Computed properties of Cs3LiH4 (Imm2)

Cs3LiH4 was built from Cs3CuH4 (Imm2) by replacing Cu by Li.

The geometry is from HSE06 (VASP, 520 eV cutoff) under symmetry constraints. Single-point runs followed with G0W0@r2SCAN (VASP). Values from r2SCAN (VASP) and the machine-learned potential SevenNet-l3i5 follow a separate relaxation.

Computing times, on virtual CPUs of a shared AMD EPYC server
Method | k-points | One run
HSE06 (VASP) | 3×3×3 | not given
r2SCAN (VASP) | 6×6×6 | not given
LMBJ (VASP) | 6×6×6 | not given
PBE0 (Quantum ESPRESSO) | 3×3×3 | 6.2 min on 8 CPUs
G0W0@r2SCAN (VASP) | 4×4×4 | not given
evGW0@r2SCAN (VASP) | 2×2×2 | not given
G0W0+BSE (VASP) | 5×5×5 | not given
SevenNet-l3i5 | n/a | under 1 s on 1 CPU
One run is the wall time to compute the 8-atom cell from scratch, at fixed geometry with those k-points, plus any analysis of its bands, orbitals and charges, which differs between methods. Semilocal runs correct the energies, forces and stresses of HSE06 (VASP) for a coarse k-mesh, and a single run's time leaves them out. The time of a method with +BSE in its name includes its semilocal bands and screening, but not the run whose gap it borrows.

A machine-learned potential finds that this structure, once disturbed, distorts and gains at least 49 meV per atom. The G0W0@r2SCAN gap is rough, as its basis and k-mesh aren't fully converged. The HSE06 k-mesh is coarse, which can put its gap about 0.05 eV off.

The crystal is orthorhombic (Imm2). Its primitive cell in extended XYZ format, in Å:
8
Lattice="-3.2685 4.6409 3.4588 3.2685 -4.6409 3.4588 3.2685 4.6409 -3.4588" pbc="T T T"
H 1.758 0 4.84
H 1.511 4.641 1.381
H 3.268 -1.651 2.708
H 3.268 1.651 2.708
Li 0 4.641 0.274
Cs 0 0 0.023
Cs 0 2.195 3.342
Cs 3.268 2.446 -0.117

Li has 4 H at 1.87 to 1.94 Å.

At 0 K, SevenNet-l3i5 finds it unstable, with imaginary vibration at the zone centre (down to 96i cm⁻¹).

Property | Method and value
Band gap (eV) | HSE06 gives 3.70, G0W0@r2SCAN gives 4.81, r2SCAN gives 3.11
Formation energy (eV/atom) | HSE06 gives −0.161, r2SCAN gives −0.238, SevenNet-l3i5 gives −0.139
Volume per atom (Å³) | HSE06 gives 26.23, r2SCAN gives 25.74, SevenNet-l3i5 gives 28.51

The self-consistent evGW0@r2SCAN in the program VASP gives a band gap of 5.17 eV. Excitons were added by the Bethe-Salpeter equation (G0W0+BSE, in VASP), on r2SCAN bands moved rigidly to the gap of G0W0@r2SCAN. In tests, such excitons' binding energies lay 10 to 90% above those of published calculations. The ions are held still. In a polar crystal their screening weakens the real binding, at times severalfold if it is well under 1 eV. The equation's k-mesh and limited bands can put its refractive index 5% off, or 10% near the absorption edge. Too narrow a borrowed gap puts the excitons too low by as much, and an index too high. In G0W0+BSE, the lowest direct exciton's binding energy is 0.98 eV, the lowest bright exciton's energy is 3.98 eV and the mean refractive index at 589 nm is 1.86. The binding energy counts from the smallest direct gap, and that exciton is dark or weak.